Crystal record: Al5InGa2P2As6 (Cm)

Al5InGa2P2As6 was modelled from In3GaPAs3 (P3m1; itself made from InAs by substitution) by replacing 83.3% of the In by Al in an ordered pattern.

Method
We optimised the atoms and lattice with plane-wave r2SCAN in VASP, keeping the symmetry. We then ran the hybrid HSE06 (VASP) on the result.

Computing times, on virtual CPUs of a shared Intel Xeon server
Method | k-points | One run
r2SCAN (VASP) | 6×6×6 | 2.6 min on 12 CPUs
r2SCAN0 (VASP) | 3×3×3 | 8 min on 16 CPUs
HSE06 (VASP) | 3×3×3 | 7.5 min on 16 CPUs
One run is the wall time to compute the 16-atom cell from scratch, at fixed geometry with those k-points, plus any analysis of its bands, orbitals and charges, which differs between methods.

The formation energy's elemental references include orthorhombic P.

Structure
data_Al5InGa2P2As6
_symmetry_space_group_name_H-M 'Cm'
_symmetry_Int_Tables_number 8
_cell_length_a 27.241
_cell_length_b 4.004
_cell_length_c 6.934
_cell_angle_alpha 90
_cell_angle_beta 104.74
_cell_angle_gamma 90
loop_
_atom_site_label
_atom_site_fract_x
_atom_site_fract_y
_atom_site_fract_z
P1 0.4651 0 0.4497
P2 0.9669 0 0.9823
Ga1 0.7521 0 0.4189
Ga2 0.2505 0 0.9169
As1 0.2194 0 0.2213
As2 0.7195 0 0.7176
As3 0.5917 0 0.2577
As4 0.0977 0 0.7648
As5 0.8456 0 0.5132
As6 0.3438 0 0.0093
Al1 0.1254 0 0.1292
Al2 0.626 0 0.6222
Al3 0.4971 0 0.164
In1 0.9983 0 0.6655
Al4 0.3755 0 0.3727
Al5 0.8764 0 0.879

Properties
Method | Band gap (eV) | Formation energy (eV/atom) | Volume per atom (Å³) | Harmonic-mean electron mass (m_e)
r2SCAN | 1.51 | −0.562 | 22.86 | 0.135
HSE06 | 1.91 | n/a | n/a | n/a

In r2SCAN the gap is direct in this ordered cell; the valence edge is mainly As p. r2SCAN0 typically makes a semiconductor's gap 0.7 eV too wide. The hybrid r2SCAN0 in the program VASP disagrees on the band gap, giving 2.72 eV. PBEsol in the program VASP disagrees on the formation energy, giving −0.387 eV/atom.

Stability
At 0 K, the machine-learned potential PET-MAD-S 1.6+D3(BJ) finds no imaginary vibration in a supercell of 64 atoms.